Monoclinic Li5Fe7O12 from first principles

The starting structure is Materials Project mp-756856.

VASP relaxed the atoms and the lattice in PBE+U, with PBE PAW potentials (Li_sv, O, Fe_pv), a 520 eV cutoff, Gaussian smearing of 0.05 eV, U = 5.3 eV on Fe d and 5×5×3 k-points along the computed cell's own vectors. r2SCAN was run once at that geometry, with no U, from the same starting spins. The spins are collinear and spin–orbit coupling is left out, so no moment has an orbital part. An atom's moment is the part within a sphere round it, so the atoms' moments needn't add up to the cell's. In a test, such moments on V to Ni lay typically 0.2 to 0.4 μB from measured ordered moments. In a test, a search of spin orders like the one below ended with antiparallel spins for three in four known antiferromagnets, and with parallel ones for seven in eight ferromagnets.

Computing times, on virtual CPUs of a shared Intel Xeon server
Method | k-points | Work | Runs | Total CPU time
PBE+U (VASP) | 5×5×3 | 1 cell of 24 atoms, relaxed | 9 | 13 h
r2SCAN (VASP) | 5×5×3 | 1 cell of 24 atoms, fixed geometry | 1 | 93 min
A total includes any relaxation, mostly from another method's geometry, and further runs for band edges, spin states, other properties or references, whose cells and meshes can differ.

The PBE+U formation energy is against the pure elements, each relaxed by the same method but with no U on Fe. It includes the fitted corrections of Wang et al. (2021) that the Materials Project uses: −0.687 eV for each O and −2.256 eV for each Fe. In a test on known compounds, such values lay typically 0.05 eV per atom from measured enthalpies, and over 0.18 in one case of ten. It doesn't show whether the crystal is stable against other compounds.

Property | Method and value
Net spin moment of the 24-atom cell | PBE+U gives 13.00 μB, r2SCAN gives 13.01 μB
Formation energy | PBE+U gives −1.876 eV/atom
Volume | PBE+U gives 9.38 Å³ per atom

In PBE+U the state given has antiparallel spins that don't cancel, and a gap at the computed k-points. Its spins started with sizes of 5 μB on Fe. The crystal was first relaxed from a start with parallel spins, and two other patterns of signs were then tried at that geometry. The lower lay 67 meV per atom of Fe below the first state, so it was relaxed in its turn and is the one given. The first had parallel spins, with a net moment of 33.00 μB for this cell. An order that wasn't tried may lie lower. The relaxation kept the symmetry of the atoms and their starting spins. Any distortions of under 0.02 Å were then averaged out.

The crystal is monoclinic, C2 (No. 5), with a = 5.157 Å, b = 8.995 Å, c = 9.878 Å, β = 100.6°. These and the sites are of the conventional cell, and the computed one has 24 atoms.

Element | Site | Position | Spin moment in PBE+U (μB) | Spin moment in r2SCAN (μB)
Li | 4c | 0.2491, 0.0810, 0.2541 | 0.00 | 0.00
Li | 4c | 0.2585, 0.4162, 0.2537 | 0.00 | 0.00
Li | 2b | 0, 0.0859, 1/2 | 0.00 | 0.00
O | 4c | 0.3598, 0.4034, 0.6200 | 0.10 | 0.12
O | 4c | 0.3915, 0.2558, 0.1229 | 0.07 | 0.12
O | 4c | 0.1189, 0.5913, 0.3806 | 0.10 | 0.11
O | 4c | 0.3556, 0.9113, 0.1249 | 0.06 | 0.12
O | 4c | 0.1198, 0.2603, 0.3768 | 0.09 | 0.09
O | 4c | 0.1210, 0.0815, 0.8674 | 0.05 | 0.10
Fe | 2a | 0, 0.9247, 0 | 4.24 | 3.88
Fe | 4c | 0.2429, 0.2448, 0.7477 | −4.23 | −4.03
Fe | 2b | 0, 0.7521, 1/2 | 4.26 | 4.05
Fe | 2a | 0, 0.5769, 0 | 3.71 | 3.76
Fe | 2b | 0, 0.4231, 1/2 | 4.25 | 4.04
Fe | 2a | 0, 0.2461, 0 | 3.71 | 3.71